Orthorhombic MnZnSnO4 from first principles

The starting structure is that of MnZnGeO4 (Pnma), with Ge replaced by Sn.

Method
VASP relaxed the atoms and the lattice in PBE+U, with PBE PAW potentials (O, Mn_pv, Zn, Sn_d), a 520 eV cutoff, Gaussian smearing of 0.05 eV, U = 3.9 eV on Mn d and 2×4×4 k-points along the computed cell's own vectors. r2SCAN was run once at that geometry, with no U, from the same starting spins. The spins are collinear and spin–orbit coupling is left out, so no moment has an orbital part. An atom's moment is the part within a sphere round it, so the atoms' moments needn't add up to the cell's. In a test, such moments on V to Ni lay typically 0.2 to 0.4 μB from measured ordered moments. In a test, a search of spin orders like the one below ended with antiparallel spins for three in four known antiferromagnets, and with parallel ones for seven in eight ferromagnets.

Computing times, on virtual CPUs of a shared Intel Xeon server
Method | k-points | Work | Runs | Total CPU time
PBE+U (VASP) | 2×4×4 | 1 cell of 28 atoms, relaxed | 6 | 6.4 h
r2SCAN (VASP) | 2×4×4 | 1 cell of 28 atoms, fixed geometry | 1 | 2.7 h
A total includes any relaxation, mostly from another method's geometry, and further runs for band edges, spin states, other properties or references, whose cells and meshes can differ.

A machine-learned potential finds that the relaxed structure, once disturbed, distorts and gains about 49 meV per atom or more. The PBE+U formation energy is against the pure elements, each relaxed by the same method but with no U on Mn. It includes the fitted corrections of Wang et al. (2021) that the Materials Project uses: −0.687 eV for each O and −1.668 eV for each Mn. In a test on known compounds, such values lay typically 0.05 eV per atom from measured enthalpies, and over 0.18 in one case of ten. It doesn't show whether the crystal is stable against other compounds.

Structure
The crystal is orthorhombic (Pnma). Its 28-atom cell in POSCAR format:
MnZnSnO4
1.0
10.8852 0 0
0 6.3473 0
0 0 5.3236
O Mn Zn Sn
16 4 4 4
Direct
0.1637 0.5078 0.7438
0.6637 0.9922 0.7562
0.8363 0.0078 0.2562
0.3363 0.4922 0.2438
0.8363 0.4922 0.2562
0.3363 0.0078 0.2438
0.1637 0.9922 0.7438
0.6637 0.5078 0.7562
0.0887 0.75 0.1815
0.5887 0.75 0.3185
0.9113 0.25 0.8185
0.4113 0.25 0.6815
0.4345 0.75 0.7624
0.9345 0.75 0.7376
0.5655 0.25 0.2376
0.0655 0.25 0.2624
0.2752 0.75 0.0068
0.7752 0.75 0.4932
0.7248 0.25 0.9932
0.2248 0.25 0.5068
0 0.5 0
0.5 0 0.5
0 0 0
0.5 0.5 0.5
0.0956 0.75 0.5509
0.5956 0.75 0.9491
0.9044 0.25 0.4491
0.4044 0.25 0.0509

Spin moments in μB, in the same order of atoms:
PBE+U: 0.00 0.00 0.00 0.00 0.00 0.00 0.00 0.00 0.01 0.01 −0.01 −0.01 0.01 0.01 −0.01 −0.01 4.62 4.62 −4.62 −4.62 0.00 0.00 0.00 0.00 0.00 0.00 0.00 0.00
r2SCAN: −0.01 −0.01 0.01 0.01 0.01 0.01 −0.01 −0.01 0.02 0.02 −0.02 −0.02 0.02 0.02 −0.02 −0.02 4.52 4.52 −4.52 −4.52 0.00 0.00 0.00 0.00 0.00 0.00 0.00 0.00

Results
Property | Method and value
Net spin moment of the 28-atom cell | PBE+U gives 0.00 μB, r2SCAN gives 0.00 μB
Formation energy | PBE+U gives −1.827 eV/atom
Volume | PBE+U gives 13.14 Å³ per atom

In PBE+U the state given has antiparallel spins that cancel, and a gap at the computed k-points. Its spins started with sizes of 5 μB on Mn. The crystal was first relaxed from a start with parallel spins, and two other patterns of signs were then tried at that geometry. The lower lay 12 meV per atom of Mn below the first state, so it was relaxed in its turn and is the one given. The first had parallel spins, with a net moment of 19.97 μB for this cell. An order that wasn't tried may lie lower. The relaxation kept the symmetry of the atoms and their starting spins. Any distortions of under 0.02 Å were then averaged out.